Relaxed structures: InVO4

In InVO4, one In atom in 4 was replaced by Mn or Cu. All runs used one cell of 24 atoms, in which the atoms and the lattice relaxed.

Mn substituting for In in InVO4 (P2/c), 1 in 4, spin-polarized, relaxed in HSE06:
24
Lattice="-4.4619 0 -4.8693 4.8857 0 -4.8485 4.6738 -5.6462 0.0104" pbc="T T T"
V 2.708 -3.799 -8.498
In 0.374 -1.122 -8.432
O 3.879 -4.803 -7.662
O 3.622 -2.225 -7.515
O 1.632 -3.357 -7.1
O 1.483 -0.718 -6.687
Mn 4.939 -4.456 -6.063
V 2.618 -1.807 -6.061
O -0.954 -0.718 -5.46
O 3.731 -0.721 -5.326
O 3.554 -3.489 -5.112
O -1.102 -3.357 -5.047
O 1.58 -2.318 -4.625
O 6.256 -2.225 -4.612
O 5.999 -4.803 -4.464
O 1.358 -4.979 -4.315
In 0.155 -1.122 -3.715
V 2.496 -3.884 -3.639
O 3.634 -4.979 -2.963
O 3.412 -2.318 -2.653
O 1.437 -3.489 -2.166
O 1.26 -0.721 -1.952
In 4.727 -4.537 -1.204
V 2.374 -1.807 -1.217

Mn substituting for In in InVO4 (P2/c), 1 in 4, spin-polarized, relaxed in PBEsol:
24
Lattice="-4.4579 0 -4.9042 4.842 0 -4.8473 4.65 -5.6224 0.0285" pbc="T T T"
V 2.661 -3.774 -8.518
In 0.335 -1.091 -8.448
O 3.842 -4.8 -7.664
O 3.567 -2.211 -7.554
O 1.585 -3.322 -7.107
O 1.423 -0.668 -6.684
Mn 4.89 -4.541 -6.066
V 2.585 -1.808 -6.078
O -0.943 -0.668 -5.505
O 3.699 -0.705 -5.326
O 3.557 -3.48 -5.159
O -1.105 -3.322 -5.083
O 1.561 -2.326 -4.625
O 6.213 -2.211 -4.578
O 5.938 -4.8 -4.468
O 1.325 -4.969 -4.326
In 0.146 -1.091 -3.741
V 2.469 -3.853 -3.643
O 3.613 -4.969 -2.959
O 3.377 -2.326 -2.661
O 1.381 -3.48 -2.126
O 1.24 -0.705 -1.959
In 4.698 -4.543 -1.19
V 2.353 -1.808 -1.208

Mn substituting for In in InVO4 (P2/c), 1 in 4, spin-polarized, relaxed in r2SCAN:
24
Lattice="-4.4695 0 -4.9005 4.8785 0 -4.8653 4.674 -5.6339 0.0176" pbc="T T T"
V 2.695 -3.788 -8.536
In 0.362 -1.1 -8.467
O 3.877 -4.813 -7.691
O 3.611 -2.217 -7.557
O 1.613 -3.343 -7.13
O 1.458 -0.69 -6.71
Mn 4.93 -4.52 -6.086
V 2.615 -1.807 -6.086
O -0.947 -0.69 -5.497
O 3.73 -0.704 -5.342
O 3.565 -3.476 -5.15
O -1.102 -3.343 -5.077
O 1.57 -2.317 -4.641
O 6.248 -2.217 -4.615
O 5.983 -4.813 -4.481
O 1.345 -4.977 -4.338
V 2.49 -3.866 -3.653
In 0.15 -1.1 -3.74
O 3.636 -4.977 -2.969
O 3.41 -2.317 -2.666
O 1.416 -3.476 -2.157
O 1.251 -0.704 -1.965
In 4.725 -4.543 -1.203
V 2.366 -1.807 -1.221

Mn substituting for In in InVO4 (P2/c), 1 in 4, spin-polarized, relaxed in r2SCAN+rVV10:
24
Lattice="-4.4554 0 -4.8886 4.8701 0 -4.8599 4.6627 -5.6043 0.0143" pbc="T T T"
V 2.694 -3.771 -8.523
In 0.367 -1.098 -8.451
O 3.872 -4.798 -7.681
O 3.61 -2.208 -7.544
O 1.609 -3.318 -7.123
O 1.458 -0.675 -6.697
Mn 4.922 -4.512 -6.079
V 2.617 -1.797 -6.076
O -0.94 -0.675 -5.489
O 3.724 -0.69 -5.332
O 3.565 -3.452 -5.144
O -1.091 -3.318 -5.063
O 1.567 -2.31 -4.636
O 6.234 -2.208 -4.613
O 5.971 -4.798 -4.476
O 1.345 -4.958 -4.331
In 0.151 -1.098 -3.735
V 2.487 -3.845 -3.649
O 3.629 -4.958 -2.966
O 3.407 -2.31 -2.661
O 1.409 -3.452 -2.153
O 1.25 -0.69 -1.965
In 4.715 -4.513 -1.204
V 2.357 -1.797 -1.221

Cu substituting for In in InVO4 (P2/c), 1 in 4, spin-polarized, relaxed in HSE06:
24
Lattice="-4.454 0 -4.9256 4.8042 0 -4.8377 4.6291 -5.6249 0.0439" pbc="T T T"
V 2.621 -3.819 -8.521
In 0.269 -1.095 -8.453
O 3.756 -4.844 -7.724
O 3.549 -2.196 -7.552
O 1.565 -3.331 -7.12
O 1.412 -0.686 -6.715
Cu 4.848 -4.591 -6.058
V 2.586 -1.792 -6.116
O -0.974 -0.686 -5.489
O 3.668 -0.706 -5.348
O 3.528 -3.449 -5.157
O -1.127 -3.331 -5.084
O 1.573 -2.324 -4.65
O 6.147 -2.196 -4.565
O 5.94 -4.844 -4.392
O 1.309 -4.938 -4.305
In 0.169 -1.095 -3.751
V 2.446 -3.854 -3.639
O 3.583 -4.938 -2.973
O 3.319 -2.324 -2.629
O 1.364 -3.449 -2.121
O 1.223 -0.706 -1.931
In 4.673 -4.517 -1.176
V 2.306 -1.792 -1.163

Cu substituting for In in InVO4 (P2/c), 1 in 4, spin-polarized, relaxed in PBEsol:
24
Lattice="-4.4611 0 -4.9375 4.8158 0 -4.853 4.6384 -5.615 0.0422" pbc="T T T"
V 2.63 -3.8 -8.546
In 0.29 -1.074 -8.467
O 3.774 -4.84 -7.744
O 3.56 -2.204 -7.579
O 1.562 -3.306 -7.13
O 1.412 -0.662 -6.716
Cu 4.86 -4.612 -6.077
V 2.596 -1.806 -6.117
O -0.968 -0.662 -5.522
O 3.687 -0.698 -5.352
O 3.516 -3.437 -5.176
O -1.119 -3.306 -5.108
O 1.56 -2.326 -4.65
O 6.16 -2.204 -4.575
O 5.946 -4.84 -4.41
O 1.3 -4.949 -4.321
In 0.153 -1.074 -3.772
V 2.452 -3.84 -3.65
O 3.604 -4.949 -2.98
O 3.345 -2.326 -2.65
O 1.388 -3.437 -2.125
O 1.218 -0.698 -1.949
In 4.683 -4.521 -1.182
V 2.308 -1.806 -1.184

Cu substituting for In in InVO4 (P2/c), 1 in 4, spin-polarized, relaxed in r2SCAN:
24
Lattice="-4.4641 0 -4.9448 4.822 0 -4.8629 4.6431 -5.6161 0.041" pbc="T T T"
V 2.635 -3.806 -8.561
In 0.289 -1.079 -8.486
O 3.778 -4.847 -7.757
O 3.569 -2.197 -7.587
O 1.564 -3.315 -7.152
O 1.415 -0.664 -6.738
Cu 4.867 -4.614 -6.089
V 2.601 -1.798 -6.131
O -0.968 -0.664 -5.522
O 3.689 -0.695 -5.362
O 3.536 -3.442 -5.184
O -1.117 -3.315 -5.108
O 1.566 -2.32 -4.664
O 6.165 -2.197 -4.591
O 5.955 -4.847 -4.42
O 1.308 -4.946 -4.332
In 0.158 -1.079 -3.774
V 2.456 -3.844 -3.657
O 3.603 -4.946 -2.982
O 3.346 -2.32 -2.65
O 1.375 -3.442 -2.131
O 1.222 -0.695 -1.952
In 4.688 -4.519 -1.185
V 2.31 -1.798 -1.183

Cu substituting for In in InVO4 (P2/c), 1 in 4, spin-polarized, relaxed in r2SCAN+rVV10:
24
Lattice="-4.4497 0 -4.931 4.8148 0 -4.8568 4.6323 -5.5874 0.0371" pbc="T T T"
V 2.636 -3.787 -8.546
In 0.298 -1.079 -8.465
O 3.776 -4.828 -7.742
O 3.569 -2.189 -7.572
O 1.56 -3.29 -7.143
O 1.417 -0.65 -6.721
Cu 4.86 -4.595 -6.08
V 2.603 -1.79 -6.118
O -0.961 -0.65 -5.514
O 3.686 -0.684 -5.351
O 3.536 -3.422 -5.178
O -1.103 -3.29 -5.091
O 1.563 -2.313 -4.658
O 6.152 -2.189 -4.589
O 5.945 -4.828 -4.418
O 1.308 -4.93 -4.325
In 0.159 -1.079 -3.77
V 2.453 -3.826 -3.652
O 3.598 -4.93 -2.979
O 3.343 -2.313 -2.646
O 1.37 -3.422 -2.126
O 1.22 -0.684 -1.953
In 4.678 -4.492 -1.186
V 2.303 -1.79 -1.186
